Computed properties of Cs2AuF (Cmcm)

This crystal was derived from Cs2AgCl (Cmcm) by replacing Ag by Au, then replacing Cl by F.

Method
The geometry is from r2SCAN (our DFT code, 500 eV cutoff) under symmetry constraints. Values from the hybrid HSE06 (our DFT code) and PBEsol (our DFT code) follow a separate relaxation.

Computing times, on virtual CPUs of a shared AMD EPYC server
Method | k-points | One run
r2SCAN (our DFT code) | 6×5×5 | 79 s on 1 CPU
r2SCAN (GPAW) | 6×5×5 | not given
PBEsol (our DFT code) | 6×5×5 | 46 s on 1 CPU
MVS (VASP) | 6×5×5 | not given
HSE06 (our DFT code) | 6×5×5 | 46 s on 6 CPUs
DD-r2SCANH (our DFT code) | 3×3×3 | 48 s on 2 CPUs
One run is the wall time to compute the 8-atom cell from scratch, at fixed geometry with those k-points, plus any analysis of its bands, orbitals and charges, which differs between methods. One run of DD-r2SCANH (our DFT code) leaves out the run for its permittivity.

A machine-learned potential finds that this structure, once disturbed, distorts and gains at least 12 meV per atom.

Structure
The crystal is orthorhombic (Cmcm). Its primitive cell in JSON:
{"lattice_angstrom": [[0.0, 0.0, -4.6934], [0.8477, -4.5925, 0.0], [-11.9211, -4.5749, 0.0]], "species": ["F", "F", "Au", "Au", "Cs", "Cs", "Cs", "Cs"], "fractional": [[0.75, 0.8039, 0.3921], [0.25, 0.1961, 0.6079], [0.75, 0.5342, 0.9316], [0.25, 0.4658, 0.0684], [0.75, 0.9211, 0.1578], [0.25, 0.0789, 0.8422], [0.75, 0.6916, 0.6167], [0.25, 0.3084, 0.3833]]}

Properties
Property | r2SCAN | HSE06 | PBEsol
Band gap (eV) | 0.50 | 0.66 | 0.09
Formation energy (eV/atom) | −1.560 | −1.432 | −1.397
Volume per atom (Å³) | 34.39 | 36.01 | 32.87
Harmonic-mean electron mass (m_e) | 0.665 | n/a | n/a
Harmonic-mean hole mass (m_e) | 0.36 | n/a | n/a
Highest TO phonon at Γ (cm⁻¹) | n/a | n/a | 203

In r2SCAN the gap is direct; the valence edge is mainly Au s. The hybrid DD-r2SCANH in our DFT code disagrees on the band gap, giving 1.12 eV.

Stability
At 0 K, PBEsol finds it unstable, with imaginary vibration at the zone centre (down to 52i cm⁻¹).